Relaxed structures from a DFT study of interstitial Cl in MgAl2O4 (Fd-3m)

They can include metastable forms and reference structures, such as a clean host or a free molecule. Learned potentials proposed many of the starting structures, and made any amorphous part.

A periodic cell (Al24ClMg12O48, charge -1), relaxed in r2SCAN:
85
Lattice="-8.0847 -4.0424 4.0424 -4.0424 4.0424 8.0847 -4.0424 8.0847 -4.0424" pbc="T T T"
Al -4.031 6.056 -2.087
Al -2.044 4.057 -2.007
O -5.923 6.122 -1.981
O -4.109 6.157 -0.185
O -5.87 7.886 -0.225
Al -2.067 1.916 -0.087
O -9.943 4.007 -0.055
Al -8.035 4.071 0.013
Al -5.996 6.001 -0.035
O -3.963 1.868 0.104
O -6.14 4.082 0.076
O -7.903 5.965 0.15
Mg -11.134 5.129 0.983
Mg -7.124 1.021 1.096
Mg -6.545 9.058 1.054
O -2.013 1.788 1.715
Al -1.995 -0.064 1.927
O -3.918 0.09 1.931
O -10.239 1.96 1.927
O -5.97 5.747 1.862
Al -3.887 1.994 2.044
O -12.196 3.912 2.049
Al -5.971 3.943 2.011
O -7.9 4.125 1.951
O -4.123 3.883 2.092
Al -7.909 6.037 2.062
O -9.936 6.263 2.089
O -8.281 -0.104 2.167
O -5.89 2.035 2.267
O -7.294 7.691 2.375
Mg -9.176 3.112 2.998
Mg -5.199 7.103 3.005
Mg -5.076 -0.92 3.166
O -3.241 2.353 3.714
O -9.94 8.016 3.82
O -8.295 -1.965 3.887
O -10.143 -0.158 3.906
O -5.872 3.782 4
Al -12.111 4.042 3.959
Al -3.91 4.029 4.043
Al -10.099 6.097 4.013
O -8.213 6.094 3.978
Al -7.937 8.056 4.018
Al -8.324 -0.058 4.057
O -6.562 0.013 4.135
Al -6.386 1.977 4.09
O -10.269 4.204 4.132
O -12.058 6.004 4.111
O -7.934 9.979 4.095
O -8.224 1.919 4.159
O -6.014 8.282 4.293
Mg -11.177 1.024 5.047
Mg -11.14 9.13 4.958
Cl -4.641 1.019 5.104
Mg -7.077 4.943 5.058
O -12.118 4.221 5.915
O -10.256 6.005 5.918
O -7.974 8.183 5.904
O -8.269 0.08 5.997
O -3.911 4.149 5.96
Al -6.418 0.004 6.062
Al -8.35 2.045 6.108
O -6.589 1.972 6.05
Al -10.212 4.103 6.075
O -6.013 6.14 6.134
Al -12.103 6.162 6.075
O -10.171 2.206 6.202
O -8.346 3.977 6.166
O -12.186 8.063 6.195
O -13.946 6.308 6.254
Mg -5.083 2.921 6.958
Mg -9.062 7.046 7.032
Mg -9.411 -1.083 7.152
O -8.321 2.198 8.013
O -10.088 4.005 7.993
O -12.183 6.232 8.013
Al -8.146 4.042 8.087
O -6.234 4.043 8.091
Al -14.098 6.112 8.124
O -12.08 1.933 8.211
Al -10.188 2.132 8.166
O -10.114 0.328 8.291
Al -12.178 2.026 10.106
O -10.269 2.021 10.091
Al -10.074 0.108 10.155

A periodic cell (Al24ClMg12O48, charge +1), relaxed in r2SCAN:
85
Lattice="-8.0847 -4.0424 4.0424 -4.0424 4.0424 8.0847 -4.0424 8.0847 -4.0424" pbc="T T T"
Al -4.023 6.073 -1.985
Al -6.059 8.083 -1.953
O -5.915 6.174 -1.883
O -9.907 3.892 -0.141
O -4.088 6.187 -0.093
O -5.925 7.97 -0.057
Al -2.04 2.065 -0.006
Al -7.942 4.015 -0.007
Al -5.96 6.062 0.005
O -3.895 1.883 0.131
O -6.057 4.148 0.126
O -7.822 5.948 0.1
Mg -11.862 4.376 0.318
Mg -7.027 1.017 1.048
Mg -7.05 9.085 1.04
Cl -10.115 5.393 1.35
O -3.894 0.086 1.933
O -10.206 1.925 1.889
O -2.114 1.906 1.932
O -7.819 4.132 1.915
O -6.036 5.962 1.94
Al -5.957 4.026 2.031
Al -7.846 6.056 2.004
O -8.207 -0.092 2.105
Al -3.992 2.007 2.061
O -5.886 2.122 2.142
O -8.27 7.924 2.093
O -12.269 3.926 2.167
O -4.084 3.915 2.164
O -10.587 6.49 2.452
Mg -9.114 3.115 2.987
Mg -5.032 -1.025 3.101
Mg -4.977 7.089 3.09
O -8.26 6.174 3.848
O -8.262 -1.871 3.897
O -10.035 -0.086 3.903
Al -8.121 0.033 4.032
Al -6.083 2.03 4.005
O -4.141 2.127 3.988
O -5.905 3.942 3.953
O -9.968 8.105 3.988
Al -8.105 8.118 4.029
O -7.999 1.963 4.089
Al -4.001 4.029 4.068
Al -12.106 4.073 4.071
O -6.208 8.206 4.113
O -7.957 10.141 4.138
O -6.21 0.114 4.168
O -10.207 4.223 4.177
Al -10.148 6.135 4.201
O -12.07 5.97 4.296
Mg -7.092 5.067 5.008
Mg -11.081 1.024 5.087
Mg -11.124 9.157 5.108
O -8.09 0.237 5.923
O -6.25 1.936 5.884
O -7.969 8.22 5.915
Al -8.149 2.077 6.018
O -11.982 4.158 6.005
O -10.185 5.982 6.027
Al -14.071 8.087 6.045
Al -6.152 0.133 6.083
Al -10.1 4.068 6.104
O -3.898 4.163 6.102
Al -12.127 6.049 6.123
O -5.982 6.192 6.135
O -10.013 2.182 6.198
O -8.181 3.966 6.181
O -14.028 6.173 6.212
O -12.178 7.97 6.201
Mg -5.171 2.94 6.951
Mg -9.016 -1.034 7.062
Mg -9.01 7.08 7.093
O -8.165 2.158 7.97
O -9.97 3.941 8.01
O -12.19 6.159 8.003
Al -10.074 2.032 8.11
Al -8.069 4.042 8.104
Al -14.095 6.043 8.092
O -10.185 0.099 8.223
O -11.986 1.884 8.239
O -6.042 4.157 8.206
O -10.179 1.912 10.019
Al -12.124 2.064 10.103
Al -14.152 4.055 10.094

A periodic cell (Al24ClMg12O48, charge +3), relaxed in r2SCAN:
85
Lattice="-8.0847 -4.0424 4.0424 -4.0424 4.0424 8.0847 -4.0424 8.0847 -4.0424" pbc="T T T"
Al -4.077 6.069 -2.051
O -5.984 6.183 -1.927
Al -2.042 2.01 -0.066
O -9.997 3.939 -0.086
O -4.183 6.194 -0.14
O -5.947 7.967 -0.124
O -3.96 1.917 0.031
Al -8.093 4.052 0.009
Al -6.084 6.034 -0.046
O -6.174 4.164 0.136
O -7.979 5.958 0.141
Mg -7.077 1.018 1.024
Mg -11.154 5.065 0.983
O -2.145 1.916 1.836
Mg -6.158 8.312 1.81
O -3.952 0.149 1.884
O -10.248 1.889 1.884
Al -4.043 2.057 1.852
O -7.95 4.152 1.947
O -6.168 6.077 1.935
Al -2.049 0.013 1.971
Al -6.048 4.074 2.023
Al -8.132 6.007 2.036
O -8.223 -0.098 2.118
O -12.262 3.94 2.106
O -4.179 3.996 2.113
O -10.029 6.182 2.12
O -5.939 2.136 2.179
O -8.18 7.914 2.176
Mg -9.18 3.058 2.991
Mg -5.039 -0.971 3.054
Mg -4.905 6.934 3.204
O -3.857 2.32 3.705
O -8.224 -1.898 3.922
O -10.06 -0.124 3.895
O -8.232 6.17 3.933
O -10.037 7.981 3.911
Al -8.2 -0.007 4.031
Al -6.357 2.072 4.004
O -5.926 3.904 3.957
Al -12.098 4.058 3.983
Al -10.13 6.058 4.047
O -6.186 8.193 4.015
O -6.257 0.143 4.147
O -8.135 1.914 4.145
Al -3.996 4.142 4.057
Al -8.142 8.082 4.087
O -8 9.982 4.132
O -10.253 4.149 4.168
O -12.028 5.954 4.154
Cl -3.969 1.177 4.827
Mg -11.128 1.035 5.016
Mg -11.151 9.11 5.041
Mg -7.108 5.045 5.061
O -8.072 0.114 5.941
O -6.26 1.902 5.909
O -7.988 8.189 5.928
O -3.916 4.128 5.959
O -12.163 4.154 5.958
O -10.242 5.938 5.955
Al -6.084 8.074 6.045
Al -6.229 -0.03 6.086
Al -8.2 2.023 6.074
Al -10.133 4.042 6.076
Al -12.087 6.119 6.064
O -5.944 6.175 6.119
Al -14.142 8.104 6.081
O -10.075 2.147 6.204
O -8.235 3.918 6.151
O -14.008 6.185 6.203
O -12.228 7.987 6.194
Mg -5.079 3.013 7.042
Mg -9.13 7.095 7.043
Mg -9.156 -1.048 7.085
O -8.208 2.145 7.964
O -10.021 3.945 7.976
Al -8.103 4.046 8.05
O -12.243 6.188 7.984
Al -10.068 2.042 8.137
Al -14.172 6.105 8.116
O -10.178 0.133 8.223
O -6.197 4.153 8.15
O -11.933 1.891 8.296
O -10.19 1.919 10.046
Al -12.101 2.018 10.154

A periodic cell (Al24ClMg12O48, charge +3, atomic moments summing to 1.8 μB), relaxed in r2SCAN:
85
Lattice="-8.0847 -4.0424 4.0424 -4.0424 4.0424 8.0847 -4.0424 8.0847 -4.0424" pbc="T T T"
Al -4.085 6.068 -2.05
O -5.991 6.181 -1.926
Al -2.041 2.012 -0.067
O -10.005 3.935 -0.088
O -4.196 6.202 -0.134
O -5.953 7.952 -0.136
O -3.959 1.919 0.029
Al -8.102 4.05 0.01
Al -6.097 6.015 -0.048
O -6.181 4.153 0.134
O -7.987 5.957 0.139
Mg -7.076 1.019 1.024
Mg -11.159 5.066 0.986
O -2.139 1.917 1.831
Al -4.039 2.063 1.85
Mg -6.174 8.302 1.818
O -3.952 0.151 1.887
O -10.254 1.891 1.897
O -7.953 4.148 1.943
O -6.174 6.078 1.931
Al -2.053 0.013 1.952
Al -6.05 4.069 2.024
Al -8.139 6.004 2.038
O -8.222 -0.095 2.119
O -12.269 3.939 2.112
O -4.179 3.998 2.11
O -10.033 6.172 2.124
O -5.933 2.133 2.179
O -8.201 7.919 2.175
Mg -5.044 -0.973 3.048
Mg -9.174 3.055 2.997
Mg -4.913 6.933 3.207
O -3.821 2.33 3.707
O -8.222 -1.897 3.922
O -10.056 -0.121 3.899
O -8.231 6.167 3.934
O -10.04 7.975 3.92
Al -8.191 -0.008 4.034
Al -6.342 2.067 4.005
O -5.92 3.904 3.955
Al -12.09 4.061 3.984
Al -10.132 6.058 4.045
O -6.191 8.197 4.017
O -6.25 0.139 4.145
O -8.123 1.914 4.146
Al -3.995 4.148 4.052
Al -8.149 8.078 4.088
O -8.005 9.983 4.135
O -10.252 4.146 4.169
O -12.036 5.952 4.152
Cl -3.922 1.188 4.826
Mg -11.128 1.038 5.016
Mg -11.157 9.107 5.039
Mg -7.103 5.042 5.059
O -8.061 0.114 5.944
O -6.241 1.905 5.912
O -7.988 8.192 5.93
O -3.916 4.13 5.957
O -12.173 4.155 5.956
O -10.241 5.933 5.955
Al -6.215 -0.032 6.087
Al -8.19 2.021 6.072
O -8.232 3.916 6.149
Al -10.129 4.039 6.075
Al -12.079 6.116 6.056
O -5.945 6.178 6.117
Al -6.084 8.075 6.05
O -10.071 2.146 6.201
O -14.01 6.194 6.211
O -12.234 7.981 6.194
Mg -5.078 3.021 7.046
Mg -9.129 7.092 7.04
Mg -9.157 -1.042 7.079
O -8.206 2.147 7.962
O -10.022 3.946 7.974
Al -8.102 4.048 8.048
O -12.26 6.179 7.975
Al -10.067 2.044 8.135
O -6.2 4.154 8.142
Al -14.184 6.105 8.134
O -10.172 0.14 8.225
O -11.933 1.897 8.293
O -10.192 1.926 10.046
Al -10.102 0.037 10.124
Al -12.102 2.022 10.153

A periodic cell (Al24ClMg12O48, atomic moments summing to 0.9 μB), relaxed in r2SCAN:
85
Lattice="-8.0847 -4.0424 4.0424 -4.0424 4.0424 8.0847 -4.0424 8.0847 -4.0424" pbc="T T T"
Al -4.08 6.046 -2.056
O -5.987 6.149 -1.94
O -4.175 6.157 -0.155
Al -2.001 1.962 -0.125
O -10 3.947 -0.066
O -5.949 7.933 -0.149
O -3.932 1.921 0.022
Al -8.094 4.046 0.031
Al -6.085 6.044 -0.034
O -6.193 4.151 0.134
O -7.997 5.95 0.159
Mg -11.189 5.066 0.984
Mg -7.054 1.049 1.066
Mg -6.498 8.486 1.622
O -1.979 1.838 1.669
Al -2.016 -0.009 1.95
O -3.907 0.167 1.876
O -10.249 1.888 1.885
Al -3.936 2.091 1.871
O -6.207 6.032 1.944
O -7.951 4.124 1.97
Al -6.036 4.062 2.033
O -4.21 4.095 2.015
O -8.229 -0.086 2.106
O -12.242 3.891 2.094
Al -8.153 5.995 2.083
O -5.863 2.119 2.219
O -10.071 6.109 2.166
O -8.253 7.804 2.284
Mg -9.184 3.043 3.013
Mg -5.014 -0.892 3.115
Mg -4.98 6.978 3.132
O -3.234 2.582 3.452
O -8.213 -1.926 3.862
O -10.047 -0.136 3.87
O -5.863 3.871 3.969
Al -12.163 4.029 4.001
Al -3.903 4.153 4.003
O -8.27 6.077 4.011
O -10.077 7.929 3.975
Al -8.192 -0.045 4.065
Al -6.287 2 4.075
Al -10.18 6.028 4.067
Al -8.164 8.025 4.091
O -6.204 8.184 4.059
O -8.008 9.96 4.13
O -6.357 0.052 4.194
O -8.111 1.905 4.153
O -10.293 4.117 4.179
O -12.072 5.936 4.165
Cl -4.232 1.469 4.713
Mg -11.089 1.057 4.981
Mg -11.193 9.103 5.034
Mg -7.075 4.984 5.059
O -3.878 4.173 5.933
O -7.994 8.17 5.935
O -8.131 0.065 5.987
O -6.383 1.869 6.023
O -12.164 4.149 5.959
O -10.28 5.927 5.978
Al -6.076 8.074 6.022
Al -6.208 -0.062 6.117
Al -8.208 1.988 6.113
O -8.26 3.926 6.148
Al -10.152 4.043 6.081
Al -12.145 6.091 6.091
O -5.941 6.17 6.083
Al -14.113 8.14 6.096
O -10.072 2.161 6.212
O -14.005 6.208 6.226
O -12.213 7.988 6.236
Mg -5.041 2.961 6.956
Mg -9.303 -1.095 7.142
Mg -9.143 7.083 7.05
O -8.213 2.204 7.999
O -10.019 3.986 7.986
Al -8.078 4.059 8.043
O -12.236 6.184 8.028
O -6.187 4.096 8.067
Al -14.167 6.092 8.099
O -11.943 1.941 8.248
Al -10.055 2.112 8.18
O -10.026 0.312 8.296
Al -12.081 2.045 10.118
O -10.188 2.01 10.09

A periodic cell (Al24ClMg12O48, charge +2, atomic moments summing to 0.9 μB), relaxed in r2SCAN:
85
Lattice="-8.0847 -4.0424 4.0424 -4.0424 4.0424 8.0847 -4.0424 8.0847 -4.0424" pbc="T T T"
Al -4.07 6.066 -2.056
O -5.977 6.173 -1.932
Al -2.037 2 -0.068
O -9.991 3.944 -0.082
O -4.163 6.176 -0.148
O -5.927 7.954 -0.134
O -3.961 1.918 0.031
Al -8.087 4.052 0.011
Al -6.069 6.044 -0.046
O -6.17 4.167 0.144
O -7.977 5.961 0.142
Mg -7.071 1.023 1.038
Mg -11.157 5.063 0.979
O -2.123 1.911 1.814
Mg -6.203 8.346 1.772
O -3.946 0.151 1.891
O -10.242 1.885 1.875
Al -4.028 2.057 1.856
O -6.175 6.078 1.936
Al -2.039 0.008 1.977
Al -6.046 4.069 2.031
O -7.947 4.155 1.951
Al -8.139 6.015 2.035
O -8.228 -0.102 2.113
O -12.25 3.93 2.097
O -4.176 4.008 2.106
O -10.042 6.166 2.127
O -5.924 2.128 2.199
O -8.227 7.916 2.174
Mg -9.184 3.058 2.988
Mg -5.044 -0.957 3.07
Mg -4.92 6.948 3.19
O -3.765 2.36 3.675
O -8.229 -1.91 3.913
O -10.056 -0.131 3.889
O -8.236 6.164 3.935
O -10.048 7.972 3.923
Al -8.193 -0.018 4.036
Al -6.358 2.049 4.025
O -5.916 3.89 3.967
Al -12.113 4.045 3.982
Al -10.143 6.055 4.048
O -6.193 8.194 4.01
O -8.145 1.914 4.145
Al -3.985 4.151 4.054
Al -8.15 8.08 4.076
O -7.999 9.98 4.126
O -6.297 0.122 4.153
O -10.26 4.145 4.169
O -12.035 5.949 4.157
Cl -3.989 1.224 4.802
Mg -11.114 1.034 5.011
Mg -11.156 9.114 5.04
Mg -7.109 5.035 5.056
O -6.295 1.901 5.931
O -7.986 8.184 5.919
O -8.09 0.103 5.954
O -3.912 4.131 5.955
O -12.161 4.152 5.961
O -10.247 5.936 5.958
Al -6.082 8.072 6.036
Al -6.233 -0.036 6.089
Al -8.196 2.017 6.081
Al -10.14 4.042 6.078
Al -12.1 6.117 6.077
O -5.95 6.17 6.113
Al -14.132 8.103 6.085
O -10.074 2.15 6.207
O -8.244 3.922 6.153
O -13.991 6.195 6.209
O -12.217 7.994 6.201
Mg -5.079 3.003 7.029
Mg -9.133 7.098 7.042
Mg -9.174 -1.056 7.098
O -8.214 2.155 7.973
O -10.022 3.949 7.982
O -12.225 6.191 8.002
Al -10.069 2.047 8.146
Al -8.099 4.045 8.054
O -6.199 4.142 8.142
Al -14.157 6.105 8.102
O -10.16 0.163 8.229
O -11.942 1.903 8.288
O -10.193 1.93 10.056
Al -12.101 2.02 10.149

A periodic cell (Al24ClMg12O48, charge +1), relaxed in r2SCAN:
85
Lattice="-8.0847 -4.0424 4.0424 -4.0424 4.0424 8.0847 -4.0424 8.0847 -4.0424" pbc="T T T"
Al -4.04 6.03 -2.041
Al -6.011 8.096 -2.036
O -5.901 6.206 -1.923
Al -2.048 1.983 -0.073
O -4.109 6.195 -0.117
O -5.89 8.006 -0.131
O -9.949 3.943 0.036
Al -7.989 4.065 -0.021
Al -5.998 6.096 -0.012
O -3.896 1.879 0.097
O -6.087 4.189 0.091
O -7.914 5.992 0.095
Mg -11.221 5.166 0.878
Mg -6.979 9.092 1.045
Mg -7.043 1.065 1.083
O -3.865 0.128 1.934
O -10.263 1.888 1.87
O -2.044 1.897 1.876
O -7.861 4.232 1.858
O -6.096 6.004 1.896
Al -3.918 2.049 1.988
Al -5.88 4.108 1.981
Al -8.003 6.117 1.999
O -8.215 -0.089 2.139
O -5.777 2.174 2.103
O -12.083 3.943 2.125
O -3.998 3.973 2.112
O -9.968 6.064 2.1
O -8.218 7.991 2.076
Mg -9.83 3.736 2.328
Mg -5.016 -0.96 3.04
Mg -4.99 7.077 3.067
Cl -8.075 2.727 3.366
O -8.249 -1.908 3.853
O -10.082 -0.214 3.882
O -3.99 2.149 3.934
O -5.775 3.982 3.909
O -8.179 6.181 3.895
O -9.99 7.976 3.89
Al -8.159 -0.102 4.047
Al -5.804 2.061 4.008
Al -3.919 4.09 4.036
Al -8.076 8.087 4.02
O -6.234 0.196 4.1
Al -12.11 4.062 4.097
Al -10.095 6.086 4.084
O -6.172 8.191 4.116
O -7.983 9.988 4.108
O -10.244 4.196 4.185
O -12.005 5.98 4.197
O -8.567 1.631 4.464
Mg -10.967 1.091 5.004
Mg -7.078 4.988 4.993
Mg -11.065 9.082 5.088
O -6.231 1.946 5.851
O -7.992 8.183 5.911
O -7.942 0.016 6
Al -6.077 -0.009 6.039
O -12 4.181 5.996
O -3.883 4.154 5.981
O -10.183 5.978 5.979
Al -6.08 8.068 6.039
Al -10.089 4.051 6.108
Al -12.089 6.078 6.102
O -5.963 6.139 6.101
Al -14.118 8.109 6.103
Al -8.12 1.985 6.22
O -8.184 3.899 6.195
O -14.004 6.213 6.215
O -12.213 8.002 6.215
O -10.033 2.157 6.331
Mg -5.057 3.018 7.026
Mg -9.103 -1.029 7.126
Mg -9.032 7.066 7.088
O -12.195 6.201 8.003
O -8.157 2.134 8.055
O -9.958 3.97 8.051
Al -8.065 4.046 8.119
Al -14.129 6.034 8.079
O -11.968 1.936 8.235
Al -10.087 2.069 8.173
O -6.135 4.133 8.183
O -10.144 0.145 8.252
O -10.204 1.93 10.073
Al -12.145 2.026 10.074

A periodic cell (Al24ClMg12O48, charge -1), relaxed in r2SCAN:
85
Lattice="-8.0847 -4.0424 4.0424 -4.0424 4.0424 8.0847 -4.0424 8.0847 -4.0424" pbc="T T T"
Al -4.148 6.04 -2.041
O -6.086 6.218 -1.985
O -4.447 5.975 -0.241
O -10.082 3.988 -0.081
Al -6.212 6.003 -0.064
O -6.066 7.97 -0.144
Al -2.093 2.068 0.015
O -3.984 1.932 0.122
Al -8.184 4.065 0.054
O -6.317 4.094 0.057
O -8.079 5.961 0.106
Mg -7.142 1.014 0.978
Mg -7.106 9.142 1.01
Mg -11.175 5.1 1.06
O -6.202 5.885 1.793
O -3.999 0.16 1.943
O -2.186 1.94 1.941
O -8.039 4.154 1.917
Al -2.105 0.023 2.011
O -10.305 2.004 1.98
Al -4.093 2.076 2.025
Al -6.123 4.028 1.977
Al -8.074 6.072 2.038
Al -10.098 8.072 2.019
Al -10.158 0.092 2.081
O -6.011 2.14 2.139
O -12.319 3.931 2.115
O -4.191 3.972 2.115
O -8.25 8.041 2.077
O -8.239 -0.078 2.175
O -9.986 6.16 2.213
Mg -5.114 -0.98 3.028
Mg -9.196 3.161 3.205
Mg -5.676 6.631 3.523
O -7.612 6.452 3.772
O -4.214 2.163 3.941
O -6 3.982 3.936
O -8.263 -1.881 3.968
O -10.057 -0.061 3.972
Al -12.301 3.877 3.951
Al -4.089 4.057 4.05
O -9.961 7.917 3.987
Al -8.038 8.164 4.02
Al -8.138 0.034 4.077
Al -6.125 2.042 4.062
Al -10.182 6.098 4.114
O -6.225 0.112 4.168
O -8.006 1.914 4.232
O -12.045 5.822 4.188
O -8.043 10.039 4.155
O -6.155 8.369 4.267
O -10.741 3.265 4.433
O -9.084 4.769 4.378
Mg -11.162 1.264 5.022
Mg -7.283 5.017 5.055
Mg -11.133 9.039 5.072
Al -9.871 3.982 5.9
O -8.039 8.191 5.932
O -7.953 0.049 6.028
O -6.184 1.874 6.003
O -4.008 4.169 5.995
O -10.384 5.949 6.043
Al -12.212 6.199 6.135
Al -8.067 1.948 6.191
O -14.111 6.241 6.201
O -6.021 6.208 6.159
O -12.328 8.024 6.184
O -9.908 2.006 6.328
Cl -12.402 3.95 6.297
O -8.057 3.816 6.356
Mg -9.152 -1.017 7.12
Mg -5.14 3.075 7.098
Mg -9.148 7.086 7.087
O -10.001 3.932 7.985
O -12.323 6.251 8.025
Al -10.145 2.031 8.132
O -8.21 2.092 8.112
Al -8.123 4.024 8.161
O -6.209 4.205 8.238
Al -14.199 6.141 8.165
O -10.272 0.089 8.254
O -12.078 1.892 8.257
O -10.293 1.934 10.036
Al -10.204 0.037 10.142
Al -12.196 2.041 10.146

A periodic cell (Al24ClMg12O48, charge -1), relaxed in r2SCAN:
85
Lattice="-8.0847 -4.0424 4.0424 -4.0424 4.0424 8.0847 -4.0424 8.0847 -4.0424" pbc="T T T"
Al -4.01 6.099 -2.052
O -5.898 6.223 -1.953
Al -2.076 1.991 -0.124
O -9.967 4.012 -0.07
O -4.07 6.209 -0.116
O -5.894 8.006 -0.136
Al -7.996 4.103 -0.046
O -6.062 4.22 0.034
Al -5.97 6.1 -0.034
O -3.922 1.924 0.099
O -7.896 6.009 0.077
Mg -11.151 5.284 1.013
Mg -6.979 9.118 1.003
Mg -7.117 1.129 1.117
O -10.226 1.97 1.824
O -7.757 4.141 1.804
O -3.87 0.153 1.94
O -2.066 1.928 1.855
O -6.074 6.003 1.883
Al -1.957 0.048 1.993
Al -3.928 2.076 1.993
Al -5.918 4.078 1.951
Al -7.949 6.033 2.015
O -8.199 7.965 2.046
O -8.213 -0.122 2.128
O -5.805 2.19 2.089
O -12.146 3.969 2.115
O -4.025 3.986 2.106
O -9.681 5.632 2.256
Mg -9.531 3.673 2.508
Mg -5.023 -0.956 3.022
Mg -4.985 7.117 3.026
O -8.315 -2.051 3.762
O -10.113 -0.201 3.771
Cl -8.159 2.297 3.795
O -9.978 7.984 3.827
O -4.038 2.166 3.929
O -5.833 3.963 3.902
O -8.093 6.255 3.946
Al -5.88 2.082 3.975
Al -3.937 4.09 4.009
Al -10.071 6.075 4.019
Al -8.05 8.12 4.001
O -6.158 0.264 4.055
Al -12.104 4.099 4.073
O -6.148 8.26 4.083
O -7.986 10.03 4.066
Al -8.163 -0.232 4.213
O -12.008 6.03 4.156
O -10.251 4.202 4.26
Mg -7.083 4.999 4.976
Mg -11.065 9.13 5.016
Mg -10.839 1.07 5.078
O -7.364 -0.995 5.736
O -8.89 0.646 5.683
O -6.314 1.928 5.91
O -3.912 4.148 5.907
O -7.973 8.258 5.871
Al -5.999 0.067 5.976
O -12.078 4.302 5.982
O -10.202 6.071 5.952
Al -12.126 6.166 6.033
O -6.003 6.155 6.041
Al -10.173 4.208 6.149
Al -8.264 2.194 6.18
O -8.228 4.034 6.23
O -14.03 6.267 6.164
O -12.214 8.063 6.159
O -10.214 2.438 6.335
Mg -8.964 -0.888 6.93
Mg -5.076 3.07 7.016
Mg -8.996 7.126 7.043
O -12.211 6.249 7.949
O -8.229 2.197 8.026
Al -14.138 6.127 8.038
Al -10.148 2.131 8.145
O -9.994 4.075 8.106
Al -8.113 4.104 8.146
O -10.151 0.184 8.198
O -12.019 1.945 8.212
O -6.201 4.138 8.164
Al -12.183 2.027 10.049
O -10.231 1.963 10.03
Al -14.138 4.063 10.043
Al -10.095 0.074 10.106

A periodic cell (Al24ClMg12O48, charge +1), relaxed in r2SCAN:
85
Lattice="-8.0847 -4.0424 4.0424 -4.0424 4.0424 8.0847 -4.0424 8.0847 -4.0424" pbc="T T T"
Al -2.096 4.085 -1.976
Al -4.101 6.075 -2.023
O -5.998 6.227 -1.914
O -10.031 3.961 -0.089
O -4.256 6.165 -0.128
O -6.025 8.017 -0.129
Al -2.096 2.043 0.017
Al -8.126 4.086 0.012
Al -6.129 6.068 -0.008
O -3.993 1.911 0.132
O -6.221 4.163 0.072
O -8.03 5.988 0.095
Mg -7.149 1.007 1.034
Mg -11.14 5.104 1.011
Mg -7.114 9.142 1.027
O -10.282 1.949 1.937
O -2.186 1.933 1.937
O -8.003 4.167 1.866
O -6.239 5.936 1.87
Al -2.089 0.032 2.018
O -3.984 0.142 1.954
Al -4.102 2.049 2.047
Al -6.114 4.042 1.986
Al -8.12 6.1 1.988
O -4.212 3.944 2.15
O -12.269 3.968 2.112
O -8.244 8.039 2.121
O -8.268 -0.093 2.17
O -6.032 2.151 2.158
O -10.016 6.234 2.152
Mg -5.115 -0.976 3.044
Mg -9.031 2.958 2.962
Mg -5.706 6.534 3.617
Al -12.273 4.015 3.923
O -6.026 4.021 3.943
O -7.995 6.328 3.893
O -8.278 -1.902 3.952
O -10.076 -0.096 3.957
O -4.232 2.157 3.961
O -9.385 4.553 4.013
O -10.011 8.011 3.975
Al -8.1 8.184 4.038
Al -8.149 0.005 4.075
Al -6.128 2.042 4.067
Al -4.085 4.034 4.08
Al -10.112 6.205 4.055
O -6.238 0.128 4.165
O -8.026 1.908 4.22
O -11.988 5.864 4.193
O -6.225 8.279 4.219
O -8.021 10.049 4.163
O -10.476 3.61 4.407
Mg -11.181 1.062 5.091
Mg -7.298 4.959 5.103
Mg -11.13 9.131 5.098
O -7.999 0.083 6.002
O -6.228 1.924 5.986
O -3.99 4.147 6
O -10.279 5.867 5.982
O -8.051 8.224 5.967
Al -6.085 0.036 6.05
Al -12.165 6.206 6.108
O -6.042 6.183 6.112
Al -8.126 1.964 6.155
Al -10.041 3.956 6.233
O -14.062 6.219 6.188
O -12.266 8.021 6.18
O -10.014 2.046 6.314
Cl -12.354 3.906 6.27
O -8.227 3.867 6.308
Mg -9.135 -1.026 7.117
Mg -5.122 3.059 7.101
Mg -9.136 7.072 7.089
O -12.267 6.229 7.998
O -8.233 2.112 8.067
O -10.027 3.913 8.076
Al -14.182 6.1 8.113
Al -10.152 1.981 8.171
Al -8.12 4.021 8.177
O -6.229 4.179 8.222
O -10.258 0.076 8.255
O -12.064 1.873 8.272
Al -10.179 0.018 10.149
O -10.277 1.91 10.057
Al -12.186 2.018 10.154
